Relaxed structures: KAg2SbTe4

Films of KAg2SbTe4 with (100) faces were cut to different thicknesses. Each has the bulk's composition, and bare surfaces. Indices refer to the conventional cell of the ordered crystal (I-42m). The in-plane lattice was held at the bulk's, and all atoms relaxed.

The (100) surface of KAg2SbTe4 (I-42m), 7.3 Å film, relaxed in PBEsol (GPAW):
16
Lattice="10.4915 0 0 0 7.2955 0 0 0 19.7714" pbc="T T F"
Te 8.804 2.086 6.666
Te 1.688 5.209 6.666
K 5.246 3.648 7.553
Sb 0 3.648 8.112
Ag 9.041 0.351 8.719
Ag 1.451 6.945 8.719
Te 1.508 2.067 9.84
Te 8.984 5.229 9.84
Te 6.754 1.581 9.932
Te 3.738 5.714 9.932
Ag 3.795 3.297 11.052
Ag 6.697 3.998 11.052
Sb 5.246 0 11.66
K 0 0 12.219
Te 3.558 1.562 13.105
Te 6.933 5.734 13.105

The (100) surface of KAg2SbTe4 (I-42m), 11.0 Å film, relaxed in PBEsol (GPAW):
24
Lattice="10.4915 0 0 0 7.2955 0 0 0 23.4285" pbc="T T F"
Te 9.228 1.743 6.405
Te 1.264 5.552 6.405
Sb 0 3.648 7.834
K 5.246 3.648 7.879
Ag 8.625 0.292 8.574
Ag 1.866 7.003 8.574
Te 1.809 2.257 9.441
Te 8.683 5.038 9.441
Te 6.867 1.653 10.179
Te 3.624 5.643 10.179
K 0 0 11.714
Sb 5.246 0 11.714
Ag 2.533 3.648 11.714
Ag 7.959 3.648 11.714
Te 3.624 1.653 13.25
Te 6.867 5.643 13.25
Te 8.683 2.257 13.987
Te 1.809 5.038 13.987
Ag 1.866 0.292 14.854
Ag 8.625 7.003 14.854
K 5.246 3.648 15.55
Sb 0 3.648 15.594
Te 1.264 1.743 17.023
Te 9.228 5.552 17.023

The (100) surface of KAg2SbTe4 (I-42m), 14.6 Å film, relaxed in PBEsol (GPAW):
32
Lattice="10.4915 0 0 0 7.2955 0 0 0 27.0856" pbc="T T F"
Te 9.466 0.908 6.573
Te 1.026 6.388 6.573
Sb 0 3.648 7.584
K 5.246 3.648 8.026
Ag 8.157 0.089 8.737
Ag 2.334 7.207 8.737
Te 1.982 2.548 9.293
Te 8.51 4.748 9.293
Te 6.876 1.778 10.338
Te 3.615 5.518 10.338
K 0 0 11.325
Sb 5.246 0 11.706
Ag 2.453 3.393 11.876
Ag 8.039 3.903 11.876
Te 3.765 1.558 13.398
Te 6.726 5.738 13.398
Te 9.011 2.09 13.687
Te 1.481 5.205 13.687
Ag 7.698 0.255 15.209
Ag 2.793 7.041 15.209
Sb 0 3.648 15.38
K 5.246 3.648 15.761
Te 1.63 1.87 16.747
Te 8.861 5.426 16.747
Te 7.227 1.1 17.793
Te 3.264 6.195 17.793
Ag 2.912 3.559 18.348
Ag 7.58 3.736 18.348
K 0 0 19.059
Sb 5.246 0 19.502
Te 4.22 2.74 20.512
Te 6.271 4.555 20.512

The (100) surface of KAg2SbTe4 (I-42m), 18.3 Å film, relaxed in PBEsol (GPAW):
40
Lattice="10.4915 0 0 0 7.2955 0 0 0 30.7427" pbc="T T F"
Te 9.407 1.587 6.496
Te 1.085 5.708 6.496
K 5.246 3.648 7.711
Sb 0 3.648 7.874
Ag 8.465 0.268 8.652
Ag 2.026 7.027 8.652
Te 1.907 2.328 9.481
Te 8.585 4.967 9.481
Te 6.82 1.839 10.156
Te 3.672 5.457 10.156
K 0 0 11.55
Sb 5.246 0 11.537
Ag 2.576 3.603 11.901
Ag 7.915 3.692 11.901
Te 3.604 1.441 13.215
Te 6.888 5.855 13.215
Te 8.9 2.023 13.838
Te 1.592 5.272 13.838
Ag 2.714 0 15.371
Ag 7.777 0 15.371
Sb 0 3.648 15.371
K 5.246 3.648 15.371
Te 1.592 2.023 16.904
Te 8.9 5.272 16.904
Te 6.888 1.441 17.528
Te 3.604 5.855 17.528
Ag 7.915 3.603 18.841
Ag 2.576 3.692 18.841
K 0 0 19.193
Sb 5.246 0 19.206
Te 3.672 1.839 20.586
Te 6.82 5.457 20.586
Te 8.585 2.328 21.262
Te 1.907 4.967 21.262
Ag 2.026 0.268 22.091
Ag 8.465 7.027 22.091
Sb 0 3.648 22.869
K 5.246 3.648 23.031
Te 1.085 1.587 24.247
Te 9.407 5.708 24.247
